Computed properties of Mn6CN2 (P-31m)

The starting structure is a calculated one, made by putting other elements into a structure from the Materials Project or the Crystallography Open Database and relaxing it with the learned potential PET-OMat.

We optimised the atoms and lattice with plane-wave PBEsol, keeping the symmetry. We then ran the hybrid HSE06 on the result. For comparison we relaxed it with the machine-learned potential MACE-MPA-0 and r2SCAN.

Computing times, on virtual CPUs of a shared AMD EPYC server
Method | k-points | One run
PBEsol | 8×8×7 | 44 s on 1 CPU
r2SCAN | 8×8×7 | 37 s on 1 CPU
HSE06 | 8×8×7 | 82 s on 12 CPUs
MACE-MPA-0 | n/a | under 1 s on 1 CPU
PBEsol+DMFT (w2dynamics) | 8×8×8 | not given
One run is the wall time to compute the 9-atom cell from scratch, at fixed geometry with those k-points, plus any analysis of its bands, orbitals and charges, which differs between methods. DMFT's k-points and times are for primitive cells, which can have fewer atoms, and one run covers its bands and all the iterations of its loop.

The formation energy's elemental references include diamond-cubic C and antiferromagnetic fcc Mn. HSE06 tends to make a metal's bands too wide and its moments too large, so a GGA is often nearer to measurement. The density of states is a broadened average over interpolated bands, and can be 20% or more from the value at the Fermi level itself. Bulk Mn6CN2 was computed with parallel spins. At its relaxed geometry under PBEsol, one antiparallel start ends about 30 meV per magnetic atom higher, and no other order was tried.

Formation energy (eV/atom): PBEsol gives −0.323, MACE-MPA-0 gives −0.286
Spin moment per atom (μB): PBEsol gives 1.17, HSE06 gives 1.79, r2SCAN gives 1.69
Volume per atom (Å³): PBEsol gives 9.31, MACE-MPA-0 gives 9.57
Bulk modulus (GPa): PBEsol gives 249, MACE-MPA-0 gives 96
Density of states at E_F (states/eV per atom): PBEsol gives 0.81, HSE06 gives 0.34, r2SCAN gives 0.53
Shear modulus (GPa): PBEsol gives 110, MACE-MPA-0 gives 88
Debye temperature from elasticity (K): PBEsol gives 612, MACE-MPA-0 gives 540

It has no band gap in PBEsol, and the states at the Fermi level are mainly Mn d. It has none in HSE06 either. Dynamical mean-field theory (PBEsol+DMFT in w2dynamics; U = 6.8 eV and J = 0.76 eV on Mn d; a static U of 6 eV on N p) describes the paramagnet at 600 K. Such results depend on U and J, and some true Mott insulators stay metals. The paramagnet is a metal whose quasiparticles are damped, so its mass enhancement is rough. It has a mass enhancement of 3.4 and unscreened d moments of up to 1.5 μB.

At 0 K, PBEsol finds no imaginary vibration at the zone centre.

{"space_group": "P-31m (No. 162)", "abc_angstrom": [4.722, 4.722, 4.341], "angles": [90, 90, 120], "sites": [["C", "1a", 0, 0, 0], ["N", "2d", 0.3333, 0.6667, 0.5], ["Mn", "6k", 0, 0.3407, 0.2456]]}